Relaxed structures: Hf2Zr3O10

Biaxial strain was applied to Hf2Zr3O10 in the (001) plane. Positive strain is tensile. The atoms and the rest of the lattice relaxed, so that the only stress is the imposed one.

Hf2Zr3O10 (I4/mmm), relaxed in PBEsol (VASP):
{"group": "I4/mmm", "cell": {"a": 3.569, "c": 25.244}, "sites": [["Hf", "4e", 0, 0, 0.4001], ["O", "4d", 0, 0.5, 0.25], ["O", "8g", 0, 0.5, 0.0504], ["O", "8g", 0, 0.5, 0.1494], ["Zr", "2a", 0, 0, 0], ["Zr", "4e", 0, 0, 0.1997]]}

Hf2Zr3O10 (I4/mmm), +1.2% biaxial strain in the (001) plane, relaxed in PBEsol (VASP):
{"group": "I4/mmm", "cell": {"a": 3.612, "c": 25.133}, "sites": [["Hf", "4e", 0, 0, 0.4001], ["O", "4d", 0, 0.5, 0.25], ["O", "8g", 0, 0.5, 0.0504], ["O", "8g", 0, 0.5, 0.1494], ["Zr", "2a", 0, 0, 0], ["Zr", "4e", 0, 0, 0.1998]]}

Hf2Zr3O10 (I4/mmm), +2.4% biaxial strain in the (001) plane, relaxed in PBEsol (VASP):
{"group": "I4/mmm", "cell": {"a": 3.655, "c": 25.031}, "sites": [["Hf", "4e", 0, 0, 0.4001], ["O", "4d", 0, 0.5, 0.25], ["O", "8g", 0, 0.5, 0.0504], ["O", "8g", 0, 0.5, 0.1494], ["Zr", "2a", 0, 0, 0], ["Zr", "4e", 0, 0, 0.1998]]}

Hf2Zr3O10 (I4/mmm), +3.6% biaxial strain in the (001) plane, relaxed in PBEsol (VASP):
{"group": "I4/mmm", "cell": {"a": 3.698, "c": 24.938}, "sites": [["Hf", "4e", 0, 0, 0.4001], ["O", "4d", 0, 0.5, 0.25], ["O", "8g", 0, 0.5, 0.0504], ["O", "8g", 0, 0.5, 0.1494], ["Zr", "2a", 0, 0, 0], ["Zr", "4e", 0, 0, 0.1998]]}

Hf2Zr3O10 (I4/mmm), +3.6% biaxial strain in the (001) plane, other dimensions held, relaxed in PBEsol (VASP):
{"group": "I4/mmm", "cell": {"a": 3.698, "c": 25.244}, "sites": [["Hf", "4e", 0, 0, 0.4001], ["O", "4d", 0, 0.5, 0.25], ["O", "8g", 0, 0.5, 0.0504], ["O", "8g", 0, 0.5, 0.1494], ["Zr", "2a", 0, 0, 0], ["Zr", "4e", 0, 0, 0.1998]]}
